Relaxed structures: SiP2

In SiP2, every P atom was replaced by As or Sb. Each began in the structure of SiP2, and the atoms and the lattice relaxed within its symmetry.

SiAs2 (Pa-3), relaxed in PBEsol (VASP):
{"group": "Pa-3", "cell": {"a": 6.031}, "sites": [["As", "8c", 0.1161, 0.6161, 0.8839], ["Si", "4a", 0, 0, 0]]}

SiAs2 (Pa-3), held on the lattice of SiP2, relaxed in PBEsol (VASP):
{"group": "Pa-3", "cell": {"a": 5.692}, "sites": [["As", "8c", 0.1194, 0.6194, 0.8806], ["Si", "4a", 0, 0, 0]]}
